Relaxed structures: Ta2CrFe

In Ta2CrFe, one Fe atom in 8 was replaced by Ni or Cu. All runs used one cell of 32 atoms, in which the atoms and the lattice relaxed.

Ta2CrFe (Fm-3m), relaxed in HSE06:
{"group": "Fm-3m", "cell": {"a": 6.106}, "sites": [["Cr", "4a", 0, 0, 0], ["Fe", "4b", 0, 0, 0.5], ["Ta", "8c", 0.25, 0.25, 0.25]]}

Ni substituting for Fe in Ta2CrFe (Fm-3m), 1 in 8, spin-polarized, relaxed in r2SCAN (doubtful):
{"group": "Fm-3m", "cell": {"a": 12.235}, "sites": [["Cr", "8c", 0.25, 0.25, 0.25], ["Cr", "24e", 0, 0, 0.2504], ["Fe", "4a", 0, 0, 0], ["Fe", "24d", 0, 0.25, 0.25], ["Ni", "4b", 0, 0, 0.5], ["Ta", "32f", 0.125, 0.125, 0.125], ["Ta", "32f", 0.1255, 0.1255, 0.3745]]}

Ni substituting for Fe in Ta2CrFe (Fm-3m), 1 in 8, spin-polarized, relaxed in PBEsol:
{"group": "Fm-3m", "cell": {"a": 12.151}, "sites": [["Cr", "8c", 0.25, 0.25, 0.25], ["Cr", "24e", 0, 0, 0.2501], ["Fe", "4a", 0, 0, 0], ["Fe", "24d", 0, 0.25, 0.25], ["Ni", "4b", 0, 0, 0.5], ["Ta", "32f", 0.1249, 0.1249, 0.1249], ["Ta", "32f", 0.1254, 0.1254, 0.3746]]}

Cu substituting for Fe in Ta2CrFe (Fm-3m), 1 in 8, relaxed in r2SCAN:
{"group": "Fm-3m", "cell": {"a": 12.236}, "sites": [["Cr", "8c", 0.25, 0.25, 0.25], ["Cr", "24e", 0, 0, 0.2498], ["Cu", "4b", 0, 0, 0.5], ["Fe", "4a", 0, 0, 0], ["Fe", "24d", 0, 0.25, 0.25], ["Ta", "32f", 0.1249, 0.1249, 0.1249], ["Ta", "32f", 0.1255, 0.1255, 0.3745]]}

Cu substituting for Fe in Ta2CrFe (Fm-3m), 1 in 8, relaxed in PBEsol:
{"group": "Fm-3m", "cell": {"a": 12.161}, "sites": [["Cr", "8c", 0.25, 0.25, 0.25], ["Cr", "24e", 0, 0, 0.2498], ["Cu", "4b", 0, 0, 0.5], ["Fe", "4a", 0, 0, 0], ["Fe", "24d", 0, 0.25, 0.25], ["Ta", "32f", 0.1248, 0.1248, 0.1248], ["Ta", "32f", 0.1256, 0.1256, 0.3744]]}

Cu substituting for Fe in Ta2CrFe (Fm-3m), 1 in 8, relaxed in HSE06:
{"group": "Fm-3m", "cell": {"a": 12.237}, "sites": [["Cr", "8c", 0.25, 0.25, 0.25], ["Cr", "24e", 0, 0, 0.2495], ["Cu", "4b", 0, 0, 0.5], ["Fe", "4a", 0, 0, 0], ["Fe", "24d", 0, 0.25, 0.25], ["Ta", "32f", 0.1249, 0.1249, 0.1249], ["Ta", "32f", 0.1256, 0.1256, 0.3744]]}
